Relaxed structures: SrCr2As2

In SrCr2As2, every Cr atom was replaced by Co, Ni or Ru. Each began in the structure of SrCr2As2, and the atoms and the lattice relaxed within its symmetry.

SrCr2As2 (I4/mmm), spin-polarized, relaxed in PBEsol (CP2K):
{"group": "I4/mmm", "cell": {"a": 3.946, "c": 12.772}, "sites": [["As", "4e", 0, 0, 0.3692], ["Cr", "4d", 0, 0.5, 0.25], ["Sr", "2a", 0, 0, 0]]}

SrCo2As2 (I4/mmm), relaxed in PBE (VASP):
{"group": "I4/mmm", "cell": {"a": 3.903, "c": 12.024}, "sites": [["As", "4e", 0, 0, 0.3558], ["Co", "4d", 0, 0.5, 0.25], ["Sr", "2a", 0, 0, 0]]}

SrCo2As2 (I4/mmm), relaxed in PBEsol (CP2K):
{"group": "I4/mmm", "cell": {"a": 3.856, "c": 11.968}, "sites": [["As", "4e", 0, 0, 0.3575], ["Co", "4d", 0, 0.5, 0.25], ["Sr", "2a", 0, 0, 0]]}

SrNi2As2 (I4/mmm), relaxed in PBE (VASP) (doubtful):
{"group": "I4/mmm", "cell": {"a": 4.174, "c": 10.472}, "sites": [["As", "4e", 0, 0, 0.3594], ["Ni", "4d", 0, 0.5, 0.25], ["Sr", "2a", 0, 0, 0]]}

SrNi2As2 (I4/mmm), relaxed in PBEsol (CP2K):
{"group": "I4/mmm", "cell": {"a": 4.147, "c": 10.17}, "sites": [["As", "4e", 0, 0, 0.3618], ["Ni", "4d", 0, 0.5, 0.25], ["Sr", "2a", 0, 0, 0]]}

SrRu2As2 (I4/mmm), relaxed in PBE (VASP):
{"group": "I4/mmm", "cell": {"a": 4.207, "c": 11.362}, "sites": [["As", "4e", 0, 0, 0.3583], ["Ru", "4d", 0, 0.5, 0.25], ["Sr", "2a", 0, 0, 0]]}

SrRu2As2 (I4/mmm), relaxed in PBEsol (CP2K):
{"group": "I4/mmm", "cell": {"a": 4.213, "c": 10.894}, "sites": [["As", "4e", 0, 0, 0.3622], ["Ru", "4d", 0, 0.5, 0.25], ["Sr", "2a", 0, 0, 0]]}

SrNi2As2 (I4/mmm), held on the lattice of SrCr2As2, relaxed in PBE (VASP):
{"group": "I4/mmm", "cell": {"a": 3.926, "c": 13.104}, "sites": [["As", "4e", 0, 0, 0.353], ["Ni", "4d", 0, 0.5, 0.25], ["Sr", "2a", 0, 0, 0]]}

SrNi2As2 (I4/mmm), held on the lattice of SrCr2As2, relaxed in PBEsol (CP2K):
{"group": "I4/mmm", "cell": {"a": 3.947, "c": 12.766}, "sites": [["As", "4e", 0, 0, 0.3531], ["Ni", "4d", 0, 0.5, 0.25], ["Sr", "2a", 0, 0, 0]]}
